Relaxed structures from a DFT study of P on Ga's site in GaSb (F-43m)

They can include metastable forms and reference structures, such as a clean host or a free molecule. Learned potentials proposed many of the starting structures, and made any amorphous part.

A periodic cell (Ga63PSb64, charge +2), relaxed in r2SCAN+rVV10:
128
Lattice="-12.2093 0 12.2093 0 12.2093 12.2093 -12.2093 12.2093 0" pbc="T T T"
P 0 -0.001 -0.001
Ga -6.106 6.106 0.013
Ga -3.066 3.068 0.056
Ga -9.146 9.145 0.057
Ga -3.065 0.057 3.065
Ga -6.116 3.065 3.065
Ga -0.056 3.067 3.066
Ga -9.145 6.093 3.066
Ga -3.067 6.116 3.066
Ga -12.153 9.147 3.065
Ga -6.094 9.144 3.067
Ga -9.147 12.155 3.064
Sb -4.58 4.579 4.58
Sb -7.629 7.627 4.581
Sb -10.679 10.681 4.609
Sb -13.738 13.739 4.608
Ga -6.105 0.014 6.105
Ga -9.145 3.064 6.094
Ga -3.066 3.065 6.117
Ga -12.199 6.106 6.104
Ga -6.105 6.103 6.106
Ga -0.013 6.107 6.107
Ga -9.144 9.143 6.117
Ga -3.066 9.143 6.094
Ga -15.259 9.163 6.111
Ga -12.209 12.21 6.125
Ga -6.105 12.201 6.105
Ga -9.162 15.26 6.112
Sb -7.629 4.579 7.629
Sb -10.687 7.633 7.634
Sb -4.58 7.628 7.629
Sb -13.736 10.682 7.636
Sb -7.633 10.687 7.633
Sb -16.784 13.732 7.636
Sb -10.682 13.736 7.636
Sb -13.732 16.783 7.635
Ga -9.146 0.056 9.146
Ga -12.155 3.066 9.145
Ga -6.095 3.064 9.146
Ga -9.144 6.115 9.144
Ga -3.066 6.093 9.145
Ga -6.117 9.143 9.143
Ga -0.056 9.146 9.145
Ga -3.064 12.155 9.146
Ga -15.259 6.112 9.16
Ga -18.309 9.163 9.161
Ga -12.208 9.161 9.162
Ga -15.258 12.211 9.162
Ga -9.161 12.207 9.161
Ga -12.212 15.257 9.162
Ga -6.112 15.259 9.161
Ga -9.162 18.309 9.162
Sb -10.681 4.608 10.68
Sb -13.737 7.635 10.682
Sb -7.634 7.634 10.687
Sb -16.783 10.682 10.683
Sb -10.685 10.685 10.685
Sb -4.607 10.68 10.678
Sb -19.814 13.738 10.683
Sb -13.733 13.733 10.686
Sb -7.636 13.736 10.682
Sb -16.784 16.784 10.687
Sb -10.682 16.781 10.682
Sb -13.737 19.811 10.68
Ga -9.147 3.067 12.155
Ga -12.21 6.125 12.209
Ga -6.103 6.107 12.198
Ga -3.064 9.147 12.152
Ga -15.258 9.161 12.211
Ga -9.162 9.161 12.208
Ga -18.296 12.21 12.211
Ga -12.21 12.209 12.21
Ga -6.124 12.209 12.209
Ga -15.258 15.257 12.208
Ga -9.161 15.257 12.212
Ga -12.21 18.294 12.21
Sb -13.738 4.609 13.739
Sb -16.785 7.635 13.732
Sb -10.682 7.635 13.737
Sb -19.812 10.681 13.739
Sb -13.734 10.685 13.733
Sb -7.636 10.682 13.736
Sb -22.901 13.733 13.729
Sb -16.783 13.736 13.737
Sb -10.685 13.732 13.733
Sb -4.606 13.739 13.737
Sb -19.847 16.782 13.743
Sb -13.737 16.782 13.737
Sb -7.635 16.784 13.732
Sb -16.779 19.85 13.744
Sb -10.681 19.811 13.738
Sb -13.73 22.901 13.73
Ga -9.161 6.112 15.259
Ga -12.212 9.161 15.257
Ga -6.111 9.162 15.258
Ga -15.258 12.207 15.258
Ga -9.162 12.211 15.257
Ga -18.309 15.259 15.258
Ga -12.207 15.257 15.258
Ga -15.257 18.31 15.257
Sb -13.732 7.634 16.784
Sb -16.785 10.687 16.785
Sb -10.683 10.682 16.782
Sb -19.85 13.745 16.779
Sb -13.737 13.737 16.783
Sb -7.635 13.732 16.783
Sb -22.885 16.783 16.782
Sb -16.789 16.79 16.788
Sb -10.687 16.783 16.785
Sb -19.838 19.839 16.789
Sb -13.744 19.85 16.78
Sb -16.781 22.884 16.781
Ga -9.16 9.162 18.308
Ga -12.21 12.21 18.294
Ga -15.258 15.26 18.308
Ga -18.314 18.314 18.314
Sb -13.739 10.681 19.811
Sb -16.778 13.745 19.849
Sb -10.682 13.739 19.812
Sb -19.84 16.79 19.839
Sb -13.743 16.782 19.847
Sb -22.883 19.849 19.847
Sb -16.79 19.84 19.838
Sb -19.846 22.885 19.846
Sb -13.73 13.733 22.9
Sb -16.781 16.782 22.884
Sb -19.847 19.848 22.883
Sb -22.897 22.897 22.897

A periodic cell (Ga63PSb64), relaxed in r2SCAN+rVV10 with forces of up to 0.10 eV/Å left:
128
Lattice="-12.2093 0 12.2093 0 12.2093 12.2093 -12.2093 12.2093 0" pbc="T T T"
Ga -3.051 3.04 0.022
Ga -0.021 3.044 3.049
Ga -6.104 9.152 3.047
Ga -9.164 12.185 3.045
Ga -6.112 3.054 3.057
Ga -3.055 6.102 3.053
Sb -4.581 4.577 4.578
Sb -7.634 7.631 4.575
Sb -10.692 10.677 4.581
Sb -13.746 13.728 4.582
Ga -9.153 3.054 6.098
Ga -3.059 3.053 6.106
Ga -6.107 6.106 6.103
Ga -9.164 9.153 6.106
Ga -3.053 9.151 6.098
Ga -12.218 12.205 6.107
Ga -6.106 12.205 6.104
Ga -9.16 15.247 6.096
Ga -12.207 18.301 6.094
Sb -7.631 4.577 7.628
Sb -10.687 7.623 7.632
Sb -4.579 7.63 7.629
Sb -13.741 10.674 7.631
Sb -7.635 10.677 7.631
Sb -16.793 13.732 7.625
Sb -10.687 13.73 7.629
Sb -13.738 16.785 7.627
Ga -0.002 9.141 9.139
Ga -9.153 18.301 9.148
Ga -12.189 3.042 9.158
Ga -6.103 3.054 9.15
Ga -9.158 6.102 9.154
Ga -3.053 6.104 9.156
Ga -12.212 9.152 9.157
Ga -6.112 9.151 9.157
Ga -15.267 12.208 9.152
Ga -9.162 12.204 9.158
Ga -3.049 12.183 9.163
Ga -6.099 15.246 9.158
Ga -12.215 15.259 9.155
Sb -10.686 4.579 10.683
Sb -13.738 7.624 10.68
Sb -7.634 7.622 10.684
Sb -16.786 10.674 10.677
Sb -10.685 10.675 10.684
Sb -4.587 10.675 10.687
Sb -19.835 13.729 10.671
Sb -13.738 13.729 10.68
Sb -7.633 13.729 10.684
Sb -16.791 16.786 10.68
Sb -10.685 16.783 10.68
Sb -13.738 19.839 10.681
Ga -9.16 3.044 12.187
Ga -12.211 6.107 12.208
Ga -9.16 9.15 12.209
Ga -3.072 9.141 12.209
Ga -15.262 9.152 12.207
Ga -18.311 12.205 12.201
Ga -12.211 12.204 12.208
Ga -6.112 12.203 12.214
Ga -15.264 15.259 12.205
Ga -9.159 15.259 12.21
Ga -18.326 18.3 12.211
Ga -12.212 18.313 12.207
Ga -6.098 18.3 12.204
P -12.218 24.404 12.209
Sb -13.735 4.579 13.732
Sb -16.786 7.623 13.732
Sb -10.683 7.623 13.735
Sb -19.837 10.677 13.726
Sb -13.734 10.675 13.733
Sb -7.635 10.674 13.738
Sb -16.789 13.73 13.731
Sb -10.683 13.728 13.735
Sb -4.589 13.727 13.743
Sb -19.849 16.767 13.728
Sb -13.738 16.783 13.734
Sb -7.632 16.785 13.735
Sb -16.795 19.821 13.736
Sb -10.688 19.843 13.73
Sb -22.871 13.75 13.755
Sb -13.791 22.847 13.785
Ga -9.166 6.084 15.252
Ga -12.21 9.15 15.259
Ga -15.261 12.204 15.257
Ga -9.156 12.206 15.264
Ga -3.083 12.207 15.286
Ga -18.324 15.247 15.259
Ga -12.209 15.258 15.26
Ga -15.272 18.3 15.267
Ga -9.163 18.317 15.256
Ga -18.322 21.351 15.258
Ga -12.217 21.353 15.274
Sb -13.734 7.623 16.784
Sb -16.787 10.678 16.783
Sb -10.681 10.674 16.783
Sb -19.849 13.716 16.778
Sb -13.734 13.729 16.785
Sb -7.628 13.73 16.79
Sb -22.899 16.767 16.779
Sb -16.794 16.767 16.791
Sb -10.683 16.785 16.785
Sb -19.848 19.82 16.779
Sb -13.742 19.821 16.791
Sb -16.801 22.871 16.796
Ga -12.205 12.204 18.307
Ga -15.262 15.247 18.321
Ga -18.317 18.305 18.312
Ga -12.215 18.3 18.321
Ga -21.369 21.351 18.306
Ga -15.265 21.351 18.317
Ga -18.316 24.409 18.313
Sb -13.732 10.677 19.832
Sb -16.781 13.715 19.847
Sb -10.676 13.728 19.829
Sb -19.837 16.768 19.835
Sb -13.73 16.765 19.846
Sb -22.891 19.823 19.833
Sb -16.782 19.817 19.845
Sb -19.833 22.871 19.828
Ga -9.133 12.208 21.336
Ga -15.255 18.291 21.374
Ga -18.311 21.351 21.363
Sb -22.846 22.851 22.837
Sb -13.756 13.749 22.87
Sb -16.781 16.765 22.898
Sb -19.836 19.823 22.886
Ga -21.355 21.354 24.411

A periodic cell (Ga63PSb64, charge -1, net moment 1 μB), relaxed in r2SCAN+rVV10:
128
Lattice="-12.2093 0 12.2093 0 12.2093 12.2093 -12.2093 12.2093 0" pbc="T T T"
Ga -9.142 9.158 0.066
Ga -3.028 0.071 3.027
Ga -6.105 3.064 3.056
Ga -9.156 6.105 3.055
Ga -12.142 9.155 3.075
Sb -4.581 4.592 4.578
Sb -7.638 7.646 4.572
Sb -10.645 10.729 4.564
Sb -13.701 13.779 4.56
Ga -9.155 3.065 6.104
Ga -3.057 3.05 6.094
Ga -6.111 6.125 6.101
Ga -0.008 6.059 6.055
Ga -15.263 9.162 6.1
Ga -9.17 9.171 6.101
Ga -12.218 12.214 6.088
Ga -6.125 12.209 6.086
Sb -7.632 4.591 7.628
Sb -10.692 7.63 7.622
Sb -4.578 7.638 7.63
Sb -13.736 10.688 7.625
Sb -7.63 10.679 7.631
Sb -16.796 13.733 7.623
Sb -10.686 13.736 7.622
Sb -13.744 16.784 7.621
Ga -9.161 12.213 9.15
Ga -12.213 15.262 9.148
Ga -9.182 0.078 9.18
Ga -12.205 3.068 9.176
Ga -6.116 3.052 9.155
Ga -9.17 6.108 9.159
Ga -3.055 6.103 9.156
Ga -18.319 9.164 9.155
Ga -12.216 9.156 9.154
Ga -6.094 9.174 9.169
Ga -15.268 12.211 9.152
Sb -10.657 4.568 10.703
Sb -13.734 7.625 10.683
Sb -7.632 7.633 10.675
Sb -16.793 10.688 10.684
Sb -10.683 10.681 10.678
Sb -4.552 10.696 10.682
Sb -13.738 13.735 10.68
Sb -7.631 13.737 10.677
Sb -19.857 13.78 10.719
Sb -16.796 16.784 10.674
Sb -10.684 16.787 10.676
Sb -13.745 19.842 10.673
P -0.866 11.16 11.352
Ga -15.238 3.058 12.212
Ga -12.213 6.09 12.207
Ga -6.158 6.058 12.201
Ga -15.266 9.156 12.204
Ga -9.161 9.154 12.209
Ga -18.332 12.214 12.203
Ga -12.213 12.207 12.206
Ga -6.109 12.201 12.199
Ga -15.272 15.262 12.207
Ga -9.158 15.264 12.207
Ga -12.229 18.309 12.192
Ga -15.317 21.305 12.238
Ga -21.469 15.185 12.318
Sb -23.111 13.515 13.52
Sb -16.797 7.63 13.726
Sb -10.685 7.626 13.733
Sb -13.741 10.681 13.734
Sb -7.633 10.68 13.737
Sb -16.795 13.736 13.733
Sb -10.687 13.736 13.732
Sb -4.596 13.755 13.715
Sb -19.877 16.751 13.735
Sb -13.742 16.786 13.734
Sb -7.631 16.789 13.733
Sb -16.852 19.78 13.736
Sb -10.687 19.811 13.731
Sb -13.737 22.825 13.738
Sb -13.713 4.564 13.759
Sb -19.857 10.729 13.773
Ga -15.259 6.106 15.247
Ga -21.446 12.346 15.185
Ga -24.308 15.186 15.165
Ga -18.319 9.172 15.25
Ga -12.211 9.154 15.258
Ga -6.105 9.154 15.259
Ga -15.269 12.214 15.26
Ga -9.16 12.213 15.26
Ga -18.319 15.269 15.268
Ga -12.214 15.265 15.263
Ga -21.363 18.315 15.263
Ga -15.271 18.318 15.259
Sb -13.742 7.631 16.784
Sb -16.787 10.679 16.788
Sb -10.682 10.68 16.785
Sb -19.852 13.738 16.775
Sb -13.741 13.737 16.789
Sb -7.633 13.74 16.785
Sb -22.888 16.755 16.753
Sb -16.782 16.79 16.788
Sb -10.686 16.791 16.786
Sb -19.839 19.848 16.788
Sb -13.737 19.86 16.767
Sb -16.761 22.901 16.754
Ga -15.251 9.172 18.323
Ga -9.161 9.154 18.315
Ga -12.22 12.202 18.312
Ga -6.112 12.201 18.308
Ga -21.36 15.269 18.311
Ga -15.271 15.263 18.32
Ga -18.317 18.314 18.312
Ga -12.229 18.318 18.307
Sb -16.81 13.732 19.818
Sb -10.704 13.759 19.821
Sb -19.839 16.79 19.846
Sb -13.736 16.783 19.84
Sb -22.894 19.785 19.779
Sb -16.792 19.842 19.836
Sb -13.737 10.694 19.863
Sb -19.875 22.902 19.866
Ga -24.391 21.312 21.317
Ga -15.244 12.29 21.383
Ga -18.309 15.262 21.36
Ga -21.371 18.319 21.358
Ga -15.262 18.311 21.364
Sb -16.782 16.78 22.892
Sb -19.861 19.861 22.89
Sb -22.895 22.84 22.893
Sb -13.653 13.703 22.962
Ga -18.322 18.316 24.4

A periodic cell (Ga63PSb64, charge +1, net moment 1 μB), relaxed in r2SCAN+rVV10 with forces of up to 0.14 eV/Å left:
128
Lattice="-12.2093 0 12.2093 0 12.2093 12.2093 -12.2093 12.2093 0" pbc="T T T"
P -0.005 0.004 -0.002
Ga -3.061 3.061 0.04
Ga -6.101 6.1 0.004
Ga -9.143 9.146 0.023
Ga -3.071 0.034 3.071
Ga -6.117 3.065 3.062
Ga -0.039 3.06 3.061
Ga -9.155 6.106 3.055
Ga -3.063 6.116 3.064
Ga -12.188 9.146 3.067
Ga -6.101 9.151 3.061
Ga -9.156 12.174 3.054
Sb -4.58 4.58 4.58
Sb -7.631 7.63 4.579
Sb -10.685 10.68 4.591
Sb -13.741 13.738 4.6
Ga -6.105 0.003 6.105
Ga -9.149 3.064 6.094
Ga -3.061 3.064 6.117
Ga -12.206 6.1 6.109
Ga -6.106 6.105 6.105
Ga -0.004 6.101 6.102
Ga -15.258 9.155 6.111
Ga -9.15 9.151 6.109
Ga -3.06 9.151 6.102
Ga -12.209 12.208 6.116
Ga -6.105 12.203 6.105
Ga -9.158 15.252 6.108
Sb -7.629 4.579 7.63
Sb -10.685 7.633 7.629
Sb -4.58 7.628 7.63
Sb -13.734 10.681 7.635
Sb -7.631 10.683 7.631
Sb -16.786 13.732 7.634
Sb -10.684 13.733 7.636
Sb -13.732 16.789 7.636
Ga -9.138 0.034 9.138
Ga -12.17 3.063 9.148
Ga -9.146 6.117 9.146
Ga -0.023 9.148 9.146
Ga -6.094 3.064 9.15
Ga -15.256 6.104 9.162
Ga -3.054 6.106 9.156
Ga -18.308 9.155 9.161
Ga -12.207 9.157 9.159
Ga -6.109 9.151 9.15
Ga -15.258 12.21 9.161
Ga -9.158 12.205 9.159
Ga -3.054 12.175 9.156
Ga -12.211 15.258 9.161
Ga -6.107 15.253 9.159
Ga -9.157 18.305 9.158
Sb -10.676 4.599 10.677
Sb -13.734 7.633 10.684
Sb -7.629 7.633 10.684
Sb -16.784 10.682 10.684
Sb -10.684 10.683 10.685
Sb -4.591 10.681 10.684
Sb -19.821 13.738 10.679
Sb -13.733 13.732 10.686
Sb -7.635 13.733 10.684
Sb -16.782 16.789 10.687
Sb -10.683 16.783 10.684
Sb -13.731 19.833 10.687
Ga -9.15 3.061 12.172
Ga -12.209 6.113 12.21
Ga -6.109 6.101 12.206
Ga -3.066 9.147 12.187
Ga -15.26 9.158 12.212
Ga -9.159 9.158 12.207
Ga -18.304 12.208 12.21
Ga -12.209 12.208 12.21
Ga -6.114 12.209 12.21
Ga -15.258 15.258 12.208
Ga -9.16 15.258 12.212
Ga -12.209 18.305 12.211
Sb -13.741 4.599 13.742
Sb -16.789 7.633 13.734
Sb -10.684 7.634 13.734
Sb -19.827 10.68 13.734
Sb -13.734 10.683 13.734
Sb -7.634 10.682 13.735
Sb -22.889 13.746 13.74
Sb -16.782 13.733 13.735
Sb -10.685 13.733 13.734
Sb -4.599 13.74 13.743
Sb -19.844 16.777 13.741
Sb -13.735 16.783 13.735
Sb -7.636 16.79 13.732
Sb -16.786 19.836 13.741
Sb -10.686 19.834 13.733
Sb -13.766 22.874 13.767
Ga -9.163 6.104 15.257
Ga -12.212 9.158 15.26
Ga -6.11 9.155 15.258
Ga -15.26 12.205 15.261
Ga -9.16 12.21 15.259
Ga -18.312 15.253 15.261
Ga -12.208 15.258 15.26
Ga -15.261 18.305 15.262
Sb -13.734 7.634 16.789
Sb -16.787 10.684 16.788
Sb -10.683 10.682 16.784
Sb -19.846 13.733 16.781
Sb -13.735 13.733 16.783
Sb -7.633 13.733 16.786
Sb -22.887 16.777 16.784
Sb -16.789 16.782 16.79
Sb -10.686 16.79 16.783
Sb -19.841 19.835 16.787
Sb -13.742 19.835 16.789
Sb -16.787 22.883 16.788
Ga -9.161 9.155 18.309
Ga -12.209 12.209 18.305
Ga -15.26 15.253 18.312
Ga -18.314 18.31 18.314
Sb -13.734 10.681 19.828
Sb -16.781 13.734 19.847
Sb -10.677 13.74 19.82
Sb -19.838 16.782 19.839
Sb -13.74 16.778 19.845
Sb -22.887 19.836 19.842
Sb -16.787 19.833 19.841
Sb -19.839 22.883 19.841
Sb -13.74 13.751 22.886
Sb -16.782 16.777 22.887
Sb -19.839 19.835 22.886
Sb -22.86 22.876 22.863

A periodic cell (Ga26PSb27), relaxed in r2SCAN+rVV10 with forces of up to 0.14 eV/Å left:
54
Lattice="9.157 0 -9.157 0 9.157 -9.157 9.157 9.157 0" pbc="T T T"
Ga 12.131 12.123 -18.222
Sb 10.45 10.501 -17.013
Sb 13.685 13.701 -16.778
Sb 16.718 16.743 -16.769
Ga 12.115 9.271 -15.356
Ga 9.25 12.134 -15.333
Ga 15.262 12.231 -15.255
Ga 12.23 15.271 -15.243
Sb 13.688 10.72 -13.785
Sb 10.697 13.711 -13.78
Sb 10.711 7.684 -13.733
Sb 7.682 10.737 -13.705
Sb 16.796 13.726 -13.705
Sb 13.763 16.792 -13.703
Ga 15.212 9.224 -12.26
Ga 6.141 6.114 -12.173
Ga 12.213 6.132 -12.203
Ga 3.113 9.236 -12.188
Ga 9.171 9.166 -12.19
Ga 6.128 12.242 -12.186
Ga 12.219 12.234 -12.211
Sb 7.661 7.642 -10.654
Sb 13.742 7.667 -10.687
Sb 10.698 10.709 -10.675
Sb 16.808 10.652 -10.657
Sb 13.764 13.73 -10.673
Sb 7.652 13.769 -10.663
Sb 10.7 16.752 -10.733
Sb 10.732 4.591 -10.644
Sb 4.611 10.736 -10.631
Ga 15.19 6.063 -9.153
Ga 12.208 9.165 -9.151
Ga 6.126 3.062 -9.069
Ga 3.09 6.118 -9.103
Ga 9.174 6.096 -9.138
Ga 6.126 9.164 -9.142
Ga 9.169 12.222 -9.147
Sb 7.668 4.593 -7.578
Sb 10.698 7.638 -7.618
Sb 4.585 7.686 -7.597
Sb 7.643 10.707 -7.617
Sb 13.723 10.687 -7.604
Sb 10.697 13.744 -7.615
Ga 3.078 3.085 -6.08
Ga 0.047 6.116 -6.069
Ga 6.114 6.134 -6.093
Ga 9.169 9.166 -6.105
Ga 6.12 0.079 -6.041
Sb 4.598 4.61 -4.558
Sb 7.633 7.669 -4.57
Sb 10.712 10.689 -4.589
Ga 9.169 6.071 -3.114
Ga 0.085 3.058 -3.027
P 8.306 8.233 -0.841

A periodic cell (Ga26PSb27, charge -1, net moment 1 μB), relaxed in r2SCAN+rVV10:
54
Lattice="9.157 0 -9.157 0 9.157 -9.157 9.157 9.157 0" pbc="T T T"
Sb 10.615 10.562 -16.851
Sb 13.656 13.648 -16.806
Sb 16.543 16.848 -16.593
Ga 12.201 9.139 -15.248
Ga 15.23 12.191 -15.242
Ga 18.17 15.294 -15.236
Sb 10.634 13.646 -13.783
Sb 13.683 16.729 -13.754
Sb 10.623 7.636 -13.748
Sb 13.759 10.627 -13.698
Sb 7.559 10.71 -13.724
Sb 16.766 13.678 -13.688
Ga 12.168 6.136 -12.204
Ga 9.118 9.178 -12.218
Ga 12.216 12.19 -12.226
Ga 15.236 15.226 -12.205
Ga 15.342 9.169 -12.101
Ga 18.235 12.106 -12.149
Sb 10.855 16.852 -10.891
Sb 10.63 4.569 -10.721
Sb 7.602 7.629 -10.697
Sb 13.707 7.643 -10.664
Sb 4.585 10.712 -10.736
Sb 10.65 10.707 -10.691
Sb 13.754 13.68 -10.674
Sb 7.628 13.846 -10.66
Sb 16.983 10.502 -10.453
Ga 12.208 15.295 -9.266
Ga 9.121 6.081 -9.166
Ga 6.082 9.171 -9.177
Ga 15.285 12.1 -9.209
Ga 9.125 12.245 -9.17
Ga 15.191 6.122 -9.074
Ga 12.166 9.167 -9.149
P 9.379 17.774 -8.92
Sb 7.567 4.562 -7.663
Sb 4.553 7.636 -7.662
Sb 10.583 13.896 -7.703
Sb 10.646 7.618 -7.64
Sb 7.606 10.702 -7.646
Sb 13.639 10.758 -7.633
Ga 9.083 2.983 -6.181
Ga 12.108 12.351 -6.176
Ga 12.153 6.045 -6.129
Ga 6.086 6.124 -6.122
Ga 9.135 9.164 -6.117
Ga 15.064 9.233 -6.016
Sb 4.536 4.626 -4.593
Sb 7.619 7.637 -4.58
Sb 10.65 10.759 -4.644
Ga 12.272 9.239 -3.218
Ga 9.215 6.13 -3.088
Ga 6.11 3.154 -3.038
Ga 2.968 2.988 -0.061

A periodic cell (Ga26PSb27, charge +2), relaxed in HSE06:
54
Lattice="9.157 0 -9.157 0 9.157 -9.157 9.157 9.157 0" pbc="T T T"
Sb 10.679 10.681 -16.778
Sb 13.75 13.751 -16.768
Sb 16.799 16.798 -16.8
Sb 10.683 7.629 -13.702
Sb 7.633 10.678 -13.707
Sb 13.738 10.714 -13.732
Sb 10.707 13.75 -13.724
Sb 16.768 13.751 -13.743
Sb 13.736 16.794 -13.735
Ga 6.107 6.122 -12.205
Ga 9.156 9.156 -12.19
Ga 12.199 12.206 -12.193
Sb 10.677 4.601 -10.674
Sb 7.629 7.636 -10.679
Sb 13.709 7.629 -10.687
Sb 4.598 10.677 -10.667
Sb 10.68 10.681 -10.68
Sb 16.791 10.677 -10.691
Sb 7.631 13.7 -10.686
Sb 13.725 13.751 -10.698
Sb 10.674 16.796 -10.67
P 9.16 0.015 -9.155
Ga 9.156 6.127 -9.156
Ga 12.192 9.154 -9.162
Ga 9.158 12.193 -9.156
Ga 6.097 3.065 -9.112
Ga 3.062 6.092 -9.092
Ga 6.122 9.157 -9.149
Sb 7.635 4.601 -7.639
Sb 4.604 7.633 -7.626
Sb 10.685 7.633 -7.632
Sb 7.636 10.682 -7.631
Sb 13.715 10.676 -7.644
Sb 10.684 13.702 -7.627
Ga 6.097 0.056 -6.098
Ga 3.068 3.045 -6.1
Ga 9.097 3.074 -6.082
Ga 0.06 6.095 -6.094
Ga 6.094 6.085 -6.1
Ga 12.209 6.122 -6.107
Ga 3.067 9.097 -6.081
Ga 9.157 9.154 -6.121
Ga 6.119 12.206 -6.116
Sb 4.578 4.569 -4.579
Sb 7.63 7.626 -4.611
Sb 10.68 10.678 -4.604
Ga 3.061 0.056 -3.058
Ga 6.087 3.046 -3.056
Ga 0.057 3.07 -3.071
Ga 3.06 6.084 -3.058
Ga 9.098 6.094 -3.061
Ga 6.09 9.092 -3.073
Ga 6.097 6.091 -0.064
Ga 3.06 3.069 -0.044

A periodic cell (Ga26PSb27, charge +1, net moment 1 μB), relaxed in HSE06:
54
Lattice="9.157 0 -9.157 0 9.157 -9.157 9.157 9.157 0" pbc="T T T"
Sb 10.646 10.668 -16.823
Sb 13.727 13.729 -16.78
Sb 16.739 16.797 -16.723
Sb 10.679 7.627 -13.717
Sb 7.628 10.683 -13.711
Sb 13.733 10.685 -13.737
Sb 10.692 13.729 -13.743
Sb 16.777 13.733 -13.727
Sb 13.737 16.774 -13.733
Ga 6.114 6.114 -12.2
Ga 9.16 9.159 -12.197
Ga 12.208 12.207 -12.206
Sb 10.681 4.601 -10.681
Sb 7.633 7.638 -10.678
Sb 13.726 7.629 -10.678
Sb 4.601 10.684 -10.683
Sb 10.684 10.688 -10.682
Sb 16.81 10.696 -10.659
Sb 7.64 13.739 -10.674
Sb 13.744 13.733 -10.692
Sb 10.75 16.796 -10.727
Ga 9.157 6.12 -9.155
Ga 6.115 9.16 -9.151
Ga 12.2 9.158 -9.161
Ga 9.156 12.204 -9.157
P 9.144 18.273 -9.169
Ga 6.098 3.061 -9.115
Ga 3.067 6.096 -9.137
Sb 7.631 4.6 -7.631
Sb 4.595 7.628 -7.633
Sb 10.684 7.636 -7.63
Sb 7.631 10.688 -7.629
Sb 13.715 10.682 -7.631
Sb 10.675 13.734 -7.637
Ga 6.071 0.039 -6.07
Ga 3.049 3.063 -6.109
Ga 9.111 3.054 -6.101
Ga 0.018 6.098 -6.091
Ga 6.098 6.099 -6.094
Ga 12.204 6.11 -6.109
Ga 3.044 9.117 -6.11
Ga 9.154 9.157 -6.114
Ga 6.106 12.208 -6.106
Sb 4.578 4.572 -4.578
Sb 7.637 7.628 -4.589
Sb 10.684 10.682 -4.599
Ga 3.086 0.038 -3.084
Ga 0.043 3.062 -3.06
Ga 3.063 6.099 -3.058
Ga 9.148 6.105 -3.058
Ga 6.109 3.067 -3.045
Ga 6.111 9.124 -3.047
Ga 3.051 3.054 -0.043
Ga 6.098 6.103 -0.011

A periodic cell (Ga26PSb27), relaxed in HSE06:
54
Lattice="9.157 0 -9.157 0 9.157 -9.157 9.157 9.157 0" pbc="T T T"
Ga 15.255 15.278 -18.247
Sb 10.581 10.603 -16.897
Sb 13.692 13.683 -16.802
Sb 16.664 16.832 -16.625
Ga 15.243 12.203 -15.253
Ga 18.266 15.265 -15.241
Sb 13.719 10.648 -13.75
Sb 10.666 13.685 -13.773
Sb 10.664 7.622 -13.73
Sb 7.609 10.697 -13.702
Sb 16.786 13.695 -13.706
Sb 13.736 16.716 -13.736
Ga 6.129 6.086 -12.187
Ga 12.227 6.133 -12.205
Ga 9.159 9.169 -12.204
Ga 15.292 9.159 -12.175
Ga 12.218 12.205 -12.226
Ga 9.226 15.284 -12.208
Sb 10.856 16.83 -10.796
Sb 10.689 4.606 -10.689
Sb 7.635 7.641 -10.68
Sb 13.749 7.638 -10.653
Sb 4.619 10.698 -10.709
Sb 10.686 10.699 -10.682
Sb 13.77 13.694 -10.685
Sb 16.849 10.691 -10.611
Sb 7.664 13.808 -10.65
Ga 9.159 6.117 -9.153
Ga 6.112 9.169 -9.155
Ga 12.205 9.168 -9.154
Ga 9.158 12.223 -9.156
Ga 12.237 15.26 -9.202
P 9.109 18.149 -9.203
Ga 6.11 3.042 -9.108
Sb 10.66 13.795 -7.654
Sb 7.626 4.606 -7.622
Sb 4.588 7.622 -7.649
Sb 10.686 7.639 -7.625
Sb 7.632 10.699 -7.627
Sb 13.701 10.701 -7.605
Ga 9.109 3.006 -6.142
Ga 3.027 3.118 -6.121
Ga 6.111 6.132 -6.084
Ga 12.189 6.071 -6.122
Ga 3.01 9.12 -6.15
Ga 9.158 9.169 -6.105
Ga 6.008 0.037 -6.009
Sb 4.583 4.598 -4.574
Sb 7.659 7.638 -4.559
Sb 10.704 10.698 -4.603
Ga 3.149 0.035 -3.146
Ga 0.039 3.04 -3.04
Ga 6.14 3.126 -3.022
Ga 3.019 3.006 -0.056

A periodic cell (Ga26PSb27, charge -2), relaxed in HSE06:
54
Lattice="9.157 0 -9.157 0 9.157 -9.157 9.157 9.157 0" pbc="T T T"
Ga 12.041 12.097 -18.251
Sb 10.38 10.4 -17.088
Sb 13.635 13.639 -16.783
Sb 16.713 16.741 -16.688
Ga 9.224 12.102 -15.423
Ga 12.127 9.357 -15.345
Ga 9.153 6.137 -15.183
Ga 15.24 12.222 -15.214
Sb 7.637 10.751 -13.758
Sb 10.695 13.646 -13.832
Sb 10.722 7.713 -13.747
Sb 13.792 10.629 -13.679
Sb 16.795 13.734 -13.69
Sb 13.725 16.826 -13.743
Ga 9.245 15.222 -12.325
Ga 6.11 6.137 -12.203
Ga 12.224 6.189 -12.179
Ga 9.153 9.199 -12.229
Ga 12.261 12.223 -12.231
Ga 9.072 3.022 -12.092
Ga 15.439 9.289 -12.034
Sb 10.699 4.602 -10.691
Sb 7.639 7.676 -10.674
Sb 13.776 7.699 -10.655
Sb 4.556 10.749 -10.675
Sb 10.682 10.737 -10.692
Sb 13.782 13.735 -10.671
Sb 7.654 13.841 -10.662
Sb 10.778 16.751 -10.737
Sb 17.1 10.528 -10.367
P 8.508 16.525 -9.798
Ga 6.221 3.022 -9.239
Ga 3.13 6.136 -9.154
Ga 9.161 6.107 -9.153
Ga 6.086 9.198 -9.159
Ga 12.211 9.205 -9.156
Ga 9.155 12.265 -9.161
Ga 15.137 6.06 -9.082
Sb 13.715 10.804 -7.665
Sb 10.655 13.846 -7.656
Sb 7.626 4.602 -7.612
Sb 4.571 7.711 -7.587
Sb 10.68 7.671 -7.633
Sb 7.625 10.737 -7.632
Ga 6.03 0.109 -6.1
Ga 3.032 3.173 -6.124
Ga 12.202 6.099 -6.117
Ga 6.14 6.188 -6.084
Ga 9.16 9.206 -6.101
Sb 4.593 4.658 -4.563
Sb 10.649 10.803 -4.595
Sb 7.666 7.695 -4.534
Ga 3.054 0.107 -3.12
Ga 6.134 3.12 -3.02
